Computed properties of Hg2Zn3Se2STe2 (Cm)

This crystal was derived from Mg2Zn3Se3Te2 (Cm; itself made from ZnSe by substitution) by replacing Mg by Hg, then replacing 33.3% of the Se by S in an ordered pattern.

Structure relaxed by HSE06 in the program VASP. Relaxed separately: r2SCAN (VASP), the machine-learned potential PET-OMat-S and PBEsol (VASP).

Computing times, on virtual CPUs of a shared Intel Xeon server
Method | k-points | One run
HSE06 (VASP) | 3×3×3 | 5.8 min on 12 CPUs
PBEsol (VASP) | 6×6×6 | 4.1 min on 2 CPUs
r2SCAN (VASP) | 6×6×6 | 4.8 min on 8 CPUs
PET-OMat-S | n/a | under 1 s on 1 CPU
One run is the wall time to compute the 10-atom cell from scratch, at fixed geometry with those k-points, plus any analysis of its bands, orbitals and charges, which differs between methods. Semilocal runs correct the energies, forces and stresses of HSE06 (VASP) for a coarse k-mesh, and a single run's time leaves them out.

Spin-orbit coupling is left out of the properties listed below, though the crystal holds Hg and Te. The formation energy's elemental references include the S8 molecule. The HSE06 k-mesh is coarse, which can put its gap about 0.1 eV off.

The crystal is monoclinic (Cm). Its primitive cell in extended XYZ format, in Å:
10
Lattice="0 -4.2358 0 -7.0405 2.1179 0.0275 -1.8847 2.1179 -9.0444" pbc="T T T"
Hg -3.3 -2.118 -1.751
Hg -5.641 2.118 -7.033
Zn -8.851 0 -8.908
Zn -6.599 0 -3.79
Zn -2.355 0 -5.538
S -7.134 2.118 -4.873
Se -2.976 -2.118 -6.754
Se -6.428 0 -8.445
Te -0.536 -2.118 -1.335
Te -3.98 0 -3.436

Property | HSE06 | r2SCAN | PET-OMat-S | PBEsol
Band gap (eV) | 0.86 | 0.38 | n/a | 0.00
Formation energy (eV/atom) | −0.545 | −0.507 | −0.416 | −0.389
Volume per atom (Å³) | 26.99 | 26.75 | 27.77 | 26.20
Bulk modulus (GPa) | n/a | n/a | 45 | n/a
Harmonic-mean electron mass (m_e) | n/a | 0.062 | n/a | n/a

In HSE06 the gap is direct. VdW-DF2 in the program VASP disagrees on the volume per atom, giving 30.41 Å³. The force field Stillinger-Weber disagrees on the bulk modulus, giving 66 GPa.

At 0 K, PET-OMat-S finds no imaginary vibration in a supercell of 80 atoms.